Relaxed structures: YAu2In

The outermost plane of Au on both faces of a (11-20) film of YAu2In was replaced by Cu, Pd or Pt. The film has 32 atoms in its cell. They relaxed, at the in-plane lattice that an earlier step gave it.

A (11-20) film of YAu2In, about 9 Å thick (on the ordered crystal's own axes), relaxed in PBEsol:
32
Lattice="8.8949 0 0 0 8.1194 0 0 0 20.0322" pbc="T T F"
In 0 4.06 6.261
In 4.447 4.06 6.261
Au 0.806 1.353 6.559
Au 3.642 1.353 6.559
Au 5.253 6.766 6.559
Au 8.089 6.766 6.559
Y 6.671 1.303 6.656
Y 2.224 6.816 6.656
Au 5.255 2.779 8.797
Au 8.087 2.779 8.797
Au 0.808 5.341 8.797
Au 3.64 5.341 8.797
In 0 0 8.869
In 4.447 0 8.869
Y 2.224 2.656 8.876
Y 6.671 5.464 8.876
Au 0.808 1.281 11.235
Au 3.64 1.281 11.235
Y 6.671 1.404 11.156
In 0 4.06 11.163
In 4.447 4.06 11.163
Y 2.224 6.716 11.156
Au 5.255 6.838 11.235
Au 8.087 6.838 11.235
Y 2.224 2.757 13.376
Y 6.671 5.363 13.376
Au 5.253 2.707 13.473
Au 8.089 2.707 13.473
Au 0.806 5.413 13.473
Au 3.642 5.413 13.473
In 0 0 13.771
In 4.447 0 13.771

A (11-20) film of YAu2In, about 9 Å thick (on the ordered crystal's own axes), relaxed in r2SCAN:
32
Lattice="8.8949 0 0 0 8.1194 0 0 0 20.0322" pbc="T T F"
In 0 4.06 6.178
In 4.447 4.06 6.178
Au 0.803 1.357 6.5
Au 3.644 1.357 6.5
Au 5.251 6.762 6.5
Au 8.092 6.762 6.5
Y 6.671 1.32 6.602
Y 2.224 6.8 6.602
In 0 0 8.845
In 4.447 0 8.845
Au 5.252 2.791 8.778
Au 8.091 2.791 8.778
Au 0.804 5.329 8.778
Au 3.643 5.329 8.778
Y 2.224 2.638 8.871
Y 6.671 5.482 8.871
Y 6.671 1.422 11.161
In 0 4.06 11.187
In 4.447 4.06 11.187
Y 2.224 6.698 11.161
Au 0.804 1.269 11.254
Au 3.643 1.269 11.254
Au 5.252 6.85 11.254
Au 8.091 6.85 11.254
Y 2.224 2.74 13.43
Y 6.671 5.379 13.43
Au 5.251 2.703 13.532
Au 8.092 2.703 13.532
Au 0.803 5.417 13.532
Au 3.644 5.417 13.532
In 0 0 13.855
In 4.447 0 13.855

A (11-20) film of YAu2In, about 9 Å thick (on the ordered crystal's own axes), with Cu for the outermost Au, relaxed in PBEsol:
32
Lattice="8.8949 0 0 0 8.1194 0 0 0 20.5092" pbc="T T F"
In 0 4.06 6.52
In 4.447 4.06 6.52
Y 6.671 1.218 7.022
Cu 0.947 1.516 7.046
Cu 3.5 1.516 7.046
Cu 5.394 6.604 7.046
Cu 7.948 6.604 7.046
Y 2.224 6.902 7.022
In 0 0 9.019
In 4.447 0 9.019
Au 5.223 2.78 9.001
Au 8.119 2.78 9.001
Au 0.776 5.339 9.001
Au 3.672 5.339 9.001
Y 2.224 2.694 9.273
Y 6.671 5.425 9.273
Y 6.671 1.366 11.237
Y 2.224 6.754 11.237
Au 0.776 1.28 11.508
Au 3.672 1.28 11.508
In 0 4.06 11.491
In 4.447 4.06 11.491
Au 5.223 6.84 11.508
Au 8.119 6.84 11.508
Cu 5.394 2.544 13.463
Cu 7.948 2.544 13.463
Y 2.224 2.842 13.488
Y 6.671 5.277 13.488
Cu 0.947 5.575 13.463
Cu 3.5 5.575 13.463
In 0 0 13.989
In 4.447 0 13.989

A (11-20) film of YAu2In, about 9 Å thick (on the ordered crystal's own axes), with Cu for the outermost Au, relaxed in r2SCAN:
32
Lattice="8.8949 0 0 0 8.1194 0 0 0 20.5092" pbc="T T F"
In 0 4.06 6.45
In 4.447 4.06 6.45
Y 6.671 1.23 6.957
Cu 0.947 1.52 6.999
Cu 3.501 1.52 6.999
Cu 5.394 6.6 6.999
Cu 7.948 6.6 6.999
Y 2.224 6.89 6.957
In 0 0 8.995
In 4.447 0 8.995
Au 5.222 2.787 8.973
Au 8.12 2.787 8.973
Au 0.775 5.332 8.973
Au 3.673 5.332 8.973
Y 2.224 2.674 9.271
Y 6.671 5.445 9.271
Y 6.671 1.385 11.239
Y 2.224 6.734 11.239
Au 0.775 1.272 11.536
Au 3.673 1.272 11.536
In 0 4.06 11.514
In 4.447 4.06 11.514
Au 5.222 6.847 11.536
Au 8.12 6.847 11.536
Cu 5.394 2.54 13.51
Cu 7.948 2.54 13.51
Cu 0.947 5.579 13.51
Cu 3.501 5.579 13.51
Y 2.224 2.83 13.552
Y 6.671 5.29 13.552
In 0 0 14.059
In 4.447 0 14.059

A (11-20) film of YAu2In, about 9 Å thick (on the ordered crystal's own axes), with Pd for the outermost Au, relaxed in PBEsol:
32
Lattice="8.8949 0 0 0 8.1194 0 0 0 20.5092" pbc="T T F"
In 0 4.06 6.575
In 4.447 4.06 6.575
Y 6.671 1.164 6.922
Y 2.224 6.956 6.922
Pd 0.758 1.42 6.955
Pd 3.689 1.42 6.955
Pd 5.206 6.7 6.955
Pd 8.137 6.7 6.955
Y 2.224 2.662 9.03
Au 5.27 2.747 9.046
Au 8.073 2.747 9.046
Au 0.822 5.372 9.046
Au 3.625 5.372 9.046
Y 6.671 5.458 9.03
In 0 0 9.109
In 4.447 0 9.109
In 0 4.06 11.4
In 4.447 4.06 11.4
Au 0.822 1.312 11.463
Au 3.625 1.312 11.463
Y 6.671 1.398 11.479
Y 2.224 6.722 11.479
Au 5.27 6.807 11.463
Au 8.073 6.807 11.463
Pd 5.206 2.64 13.555
Pd 8.137 2.64 13.555
Y 2.224 2.896 13.588
Y 6.671 5.223 13.588
Pd 0.758 5.479 13.555
Pd 3.689 5.479 13.555
In 0 0 13.934
In 4.447 0 13.934

A (11-20) film of YAu2In, about 9 Å thick (on the ordered crystal's own axes), with Pd for the outermost Au, relaxed in r2SCAN:
32
Lattice="8.8949 0 0 0 8.1194 0 0 0 20.5092" pbc="T T F"
In 0 4.06 6.499
In 4.447 4.06 6.499
Y 6.671 1.213 6.862
Pd 0.763 1.417 6.905
Pd 3.685 1.417 6.905
Pd 5.21 6.703 6.905
Pd 8.132 6.703 6.905
Y 2.224 6.906 6.862
Y 2.224 2.649 9.019
Au 5.264 2.762 9.033
Au 8.078 2.762 9.033
Au 0.817 5.357 9.033
Au 3.631 5.357 9.033
Y 6.671 5.471 9.019
In 0 0 9.077
In 4.447 0 9.077
In 0 4.06 11.432
In 4.447 4.06 11.432
Au 0.817 1.298 11.476
Au 3.631 1.298 11.476
Y 6.671 1.411 11.49
Y 2.224 6.709 11.49
Au 5.264 6.822 11.476
Au 8.078 6.822 11.476
Pd 5.21 2.643 13.604
Pd 8.132 2.643 13.604
Y 2.224 2.847 13.648
Y 6.671 5.273 13.648
Pd 0.763 5.477 13.604
Pd 3.685 5.477 13.604
In 0 0 14.01
In 4.447 0 14.01

A (11-20) film of YAu2In, about 9 Å thick (on the ordered crystal's own axes), with Pt for the outermost Au, relaxed in PBEsol:
32
Lattice="8.8949 0 0 0 8.1194 0 0 0 20.5092" pbc="T T F"
In 0 4.06 6.515
In 4.447 4.06 6.515
Y 6.671 1.077 6.883
Y 2.224 7.043 6.883
Pt 0.789 1.461 6.981
Pt 3.659 1.461 6.981
Pt 5.236 6.659 6.981
Pt 8.106 6.659 6.981
Y 2.224 2.655 9.041
Au 5.285 2.756 9.03
Au 8.057 2.756 9.03
Au 0.838 5.364 9.03
Au 3.61 5.364 9.03
Y 6.671 5.464 9.041
In 0 0 9.127
In 4.447 0 9.127
In 0 4.06 11.382
In 4.447 4.06 11.382
Au 0.838 1.304 11.479
Au 3.61 1.304 11.479
Y 6.671 1.405 11.468
Y 2.224 6.715 11.468
Au 5.285 6.815 11.479
Au 8.057 6.815 11.479
Pt 5.236 2.599 13.528
Pt 8.106 2.599 13.528
Pt 0.789 5.52 13.528
Pt 3.659 5.52 13.528
Y 2.224 2.983 13.626
Y 6.671 5.137 13.626
In 0 0 13.995
In 4.447 0 13.995

A (11-20) film of YAu2In, about 9 Å thick (on the ordered crystal's own axes), with Pt for the outermost Au, relaxed in r2SCAN:
32
Lattice="8.8949 0 0 0 8.1194 0 0 0 20.5092" pbc="T T F"
In 0 4.06 6.43
In 4.447 4.06 6.43
Y 6.671 1.09 6.823
Y 2.224 7.029 6.823
Pt 0.778 1.471 6.937
Pt 3.669 1.471 6.937
Pt 5.226 6.648 6.937
Pt 8.117 6.648 6.937
Y 2.224 2.64 9.023
Au 5.284 2.771 9.02
Au 8.058 2.771 9.02
Au 0.837 5.349 9.02
Au 3.611 5.349 9.02
Y 6.671 5.479 9.023
In 0 0 9.097
In 4.447 0 9.097
In 0 4.06 11.412
In 4.447 4.06 11.412
Au 0.837 1.289 11.489
Au 3.611 1.289 11.489
Y 6.671 1.419 11.486
Y 2.224 6.7 11.486
Au 5.284 6.83 11.489
Au 8.058 6.83 11.489
Pt 5.226 2.589 13.572
Pt 8.117 2.589 13.572
Pt 0.778 5.531 13.572
Pt 3.669 5.531 13.572
Y 2.224 2.969 13.686
Y 6.671 5.15 13.686
In 0 0 14.079
In 4.447 0 14.079
